Relaxed structures: NbWTi2O8

One point defect at a time was put into NbWTi2O8: O vacancy (site 8 of 8); W-on-Ti antisite (site 1 of 2); F interstitial. The perfect cell has 36 atoms. Its lattice was held, and the atoms relaxed.

NbWTi2O8 (Cm), relaxed in r2SCAN:
{"group": "Cm", "cell": {"a": 9.885, "b": 3.803, "c": 7.972, "beta": 109.75}, "sites": [["Nb", "2a", 0.4718, 0.5, 0.9911], ["O", "2a", 0.0355, 0.5, 0.5204], ["O", "2a", 0.0371, 0.5, 0.0257], ["O", "2a", 0.2111, 0, 0.6024], ["O", "2a", 0.2346, 0, 0.1073], ["O", "2a", 0.262, 0.5, 0.8692], ["O", "2a", 0.2896, 0.5, 0.3951], ["O", "2a", 0.4556, 0.5, 0.7246], ["O", "2a", 0.4806, 0.5, 0.2559], ["Ti", "2a", 0.0011, 0, 0.5097], ["Ti", "2a", 0.2461, 0.5, 0.6158], ["W", "2a", 0.275, 0.5, 0.1328]]}

NbWTi2O8 (Cm), relaxed in PBEsol:
{"group": "Cm", "cell": {"a": 9.813, "b": 3.801, "c": 7.946, "beta": 110.11}, "sites": [["Nb", "2a", 0.4723, 0.5, 0.99], ["O", "2a", 0.0344, 0.5, 0.5185], ["O", "2a", 0.0365, 0.5, 0.0255], ["O", "2a", 0.2131, 0, 0.6042], ["O", "2a", 0.2336, 0, 0.1078], ["O", "2a", 0.2596, 0.5, 0.8697], ["O", "2a", 0.2878, 0.5, 0.3938], ["O", "2a", 0.4586, 0.5, 0.7262], ["O", "2a", 0.4823, 0.5, 0.2549], ["Ti", "2a", 0.0009, 0, 0.508], ["Ti", "2a", 0.247, 0.5, 0.6182], ["W", "2a", 0.274, 0.5, 0.1331]]}

A neutral O vacancy (site 8 of 8) in NbWTi2O8 (Cm), 36-atom cell, relaxed in r2SCAN:
35
Lattice="4.9426 -5.7052 -0.0129 -4.9426 -5.7052 0.0129 2.6747 0 -7.5097" pbc="T T T"
Nb 2.605 -7.623 -7.418
Nb -1.947 -5.705 -7.399
Nb 2.605 -3.788 -7.418
O 4.5 -7.436 -6.843
O 4.5 -3.974 -6.843
O -0.135 -5.705 -6.489
O 2.359 -7.725 -5.442
O -2.515 -5.705 -5.425
O 2.359 -3.685 -5.442
Ti 4.164 -7.55 -4.66
Ti -0.73 -5.705 -4.706
O 4.55 -5.705 -4.696
Ti 4.164 -3.86 -4.66
O -0.444 -7.646 -4.53
O -0.444 -3.764 -4.53
O 1.014 -9.511 -3.85
O 1.052 -5.705 -3.884
O 1.014 -1.9 -3.85
Ti 1.314 -7.612 -3.693
Ti -3.506 -5.705 -3.73
Ti 1.314 -3.798 -3.693
O 3.183 -7.395 -2.977
O -1.775 -5.705 -2.958
O 3.183 -4.016 -2.977
O -4.081 -5.705 -1.908
O 0.957 -7.488 -1.729
O 0.957 -3.923 -1.729
W 2.763 -6.936 -1.064
W 2.763 -4.474 -1.064
W -2.353 -5.705 -0.987
O -1.847 -7.538 -0.769
O -1.847 -3.873 -0.769
O -0.471 -9.619 -0.276
O -0.471 -1.791 -0.276
O -0.366 -5.705 -0.001

A neutral O vacancy (site 8 of 8) in NbWTi2O8 (Cm), 36-atom cell, relaxed in PBEsol:
35
Lattice="4.9063 -5.7009 -0.0318 -4.9063 -5.7009 0.0318 2.6838 0 -7.4788" pbc="T T T"
Nb 2.625 -7.619 -7.384
Nb 2.625 -3.783 -7.384
Nb -1.924 -5.701 -7.344
O 4.503 -7.436 -6.813
O 4.503 -3.966 -6.813
O -0.1 -5.701 -6.469
O 2.345 -7.722 -5.426
O -2.499 -5.701 -5.393
O 2.345 -3.68 -5.426
Ti -0.71 -5.701 -4.685
O 4.534 -5.701 -4.696
Ti 4.154 -7.545 -4.642
Ti 4.154 -3.857 -4.642
O -0.43 -7.637 -4.516
O -0.43 -3.764 -4.516
O 1.073 -5.701 -3.865
O 1.033 -9.504 -3.822
O 1.033 -1.898 -3.822
Ti 1.324 -7.602 -3.684
Ti -3.464 -5.701 -3.685
Ti 1.324 -3.8 -3.684
O 3.192 -7.383 -2.962
O 3.192 -4.019 -2.962
O -1.724 -5.701 -2.926
O -4.063 -5.701 -1.868
O 0.938 -7.496 -1.729
O 0.938 -3.905 -1.729
W 2.736 -6.938 -1.073
W 2.736 -4.464 -1.073
W -2.317 -5.701 -0.981
O -1.841 -7.533 -0.774
O -1.841 -3.868 -0.774
O -0.467 -9.611 -0.259
O -0.467 -1.791 -0.259
O -0.358 -5.701 -0.01

A neutral W-on-Ti antisite (site 1 of 2) in NbWTi2O8 (Cm), 36-atom cell, relaxed in r2SCAN:
36
Lattice="4.9426 -5.7052 -0.0129 -4.9426 -5.7052 0.0129 2.6747 0 -7.5097" pbc="T T T"
Nb 2.933 -7.603 -7.455
Nb -2.048 -5.705 -7.459
Nb 2.933 -3.807 -7.455
O 4.715 -7.599 -6.519
O -0.244 -5.705 -6.52
O 4.715 -3.811 -6.519
O 2.369 -7.617 -5.443
O -2.59 -5.705 -5.426
O 2.369 -3.794 -5.443
Ti 4.104 -7.672 -4.706
Ti -0.693 -5.705 -4.684
Ti 4.104 -3.739 -4.706
O -0.483 -7.604 -4.521
O 4.502 -5.705 -4.514
O -0.483 -3.807 -4.521
O 1.065 -9.518 -3.89
O 1.049 -5.705 -3.924
O 1.065 -1.893 -3.89
Ti 1.37 -7.605 -3.751
W 6.284 -5.705 -3.817
Ti 1.37 -3.806 -3.751
O 3.13 -7.6 -2.972
O -1.841 -5.705 -2.975
O 3.13 -3.81 -2.972
O 0.833 -7.564 -1.922
O -4.073 -5.705 -1.928
O 0.833 -3.846 -1.922
W 2.563 -7.6 -0.981
W 2.563 -3.811 -0.981
W -2.343 -5.705 -0.921
O -2.067 -7.616 -0.837
O 3.063 -5.705 -0.812
O -2.067 -3.794 -0.837
O -0.286 -9.498 -0.198
O -0.361 -5.705 -0.16
O -0.286 -1.913 -0.198

A neutral W-on-Ti antisite (site 1 of 2) in NbWTi2O8 (Cm), 36-atom cell, relaxed in PBEsol:
36
Lattice="4.9063 -5.7009 -0.0318 -4.9063 -5.7009 0.0318 2.6838 0 -7.4788" pbc="T T T"
Nb 2.929 -7.598 -7.415
Nb -2.008 -5.701 -7.396
Nb 2.929 -3.803 -7.415
O 4.721 -7.6 -6.513
O -0.179 -5.701 -6.485
O 4.721 -3.802 -6.513
O 2.344 -7.606 -5.433
O -2.574 -5.701 -5.395
O 2.344 -3.795 -5.433
Ti 4.086 -7.663 -4.706
Ti -0.68 -5.701 -4.671
Ti 4.086 -3.739 -4.706
O -0.474 -7.601 -4.511
O 4.481 -5.701 -4.533
O -0.474 -3.801 -4.511
O 1.081 -9.509 -3.854
O 1.06 -5.701 -3.887
O 1.081 -1.893 -3.854
W 6.254 -5.701 -3.796
Ti 1.369 -7.595 -3.723
Ti 1.369 -3.807 -3.723
O 3.14 -7.585 -2.961
O 3.14 -3.817 -2.961
O -1.791 -5.701 -2.937
O 0.816 -7.556 -1.905
O -4.069 -5.701 -1.887
O 0.816 -3.845 -1.905
W 2.567 -7.596 -0.993
W 2.567 -3.806 -0.993
O -2.058 -7.619 -0.852
W -2.306 -5.701 -0.903
O -2.058 -3.783 -0.852
O 3.051 -5.701 -0.814
O -0.274 -9.488 -0.191
O -0.344 -5.701 -0.16
O -0.274 -1.913 -0.191

A neutral F interstitial in NbWTi2O8 (Cm), 36-atom cell, relaxed in r2SCAN:
37
Lattice="4.9426 -5.7052 -0.0129 -4.9426 -5.7052 0.0129 2.6747 0 -7.5097" pbc="T T T"
Nb 2.93 -7.624 -7.496
Nb 2.93 -3.787 -7.496
Nb -1.93 -5.705 -7.413
O 4.675 -7.624 -6.601
O -0.137 -5.705 -6.553
O 4.675 -3.787 -6.601
O 2.419 -7.632 -5.467
O 2.419 -3.779 -5.467
O -2.473 -5.705 -5.447
Ti 4.183 -7.59 -4.666
Ti 4.183 -3.82 -4.666
Ti -0.685 -5.705 -4.65
O 4.528 -5.705 -4.6
O -0.431 -7.621 -4.521
O -0.431 -3.79 -4.521
O 1.109 -5.705 -4.06
O 1.109 -9.531 -4.011
O 1.109 -1.88 -4.011
Ti -3.513 -5.705 -3.852
Ti 1.387 -7.639 -3.837
Ti 1.387 -3.771 -3.837
O 3.194 -7.54 -2.999
O -1.735 -5.705 -2.984
O 3.194 -3.871 -2.999
O 0.901 -7.894 -1.943
O -3.985 -5.705 -1.914
O 0.901 -3.517 -1.943
F 1.659 -5.705 -1.769
W 2.61 -7.482 -1.046
W -2.26 -5.705 -1.015
W 2.61 -3.929 -1.046
O -1.956 -7.638 -0.861
O -1.956 -3.772 -0.861
O 3.308 -5.705 -0.493
O -0.301 -5.705 -0.186
O -0.242 -9.515 -0.147
O -0.242 -1.896 -0.147

A neutral F interstitial in NbWTi2O8 (Cm), 36-atom cell, relaxed in PBEsol:
37
Lattice="4.9063 -5.7009 -0.0318 -4.9063 -5.7009 0.0318 2.6838 0 -7.4788" pbc="T T T"
Nb 2.926 -7.622 -7.457
Nb 2.926 -3.78 -7.457
Nb -1.886 -5.701 -7.35
O 4.683 -7.607 -6.586
O 4.683 -3.795 -6.586
O -0.074 -5.701 -6.519
O 2.402 -7.632 -5.46
O 2.402 -3.77 -5.46
O -2.456 -5.701 -5.415
Ti 4.171 -7.582 -4.672
Ti 4.171 -3.82 -4.672
Ti -0.655 -5.701 -4.647
O 4.503 -5.701 -4.6
O -0.418 -7.615 -4.514
O -0.418 -3.787 -4.514
O 1.126 -9.523 -3.975
O 1.133 -5.701 -4.038
O 1.126 -1.878 -3.975
Ti 1.393 -7.633 -3.804
Ti -3.465 -5.701 -3.799
Ti 1.393 -3.769 -3.804
O 3.203 -7.532 -2.985
O -1.689 -5.701 -2.951
O 3.203 -3.87 -2.985
O 0.869 -7.878 -1.931
O -3.965 -5.701 -1.88
O 0.869 -3.523 -1.931
F 1.634 -5.701 -1.761
W 2.598 -7.476 -1.058
W 2.598 -3.926 -1.058
W -2.231 -5.701 -1.003
O -1.936 -7.638 -0.849
O -1.936 -3.764 -0.849
O 3.29 -5.701 -0.512
O -0.247 -9.513 -0.15
O -0.292 -5.701 -0.182
O -0.247 -1.889 -0.15
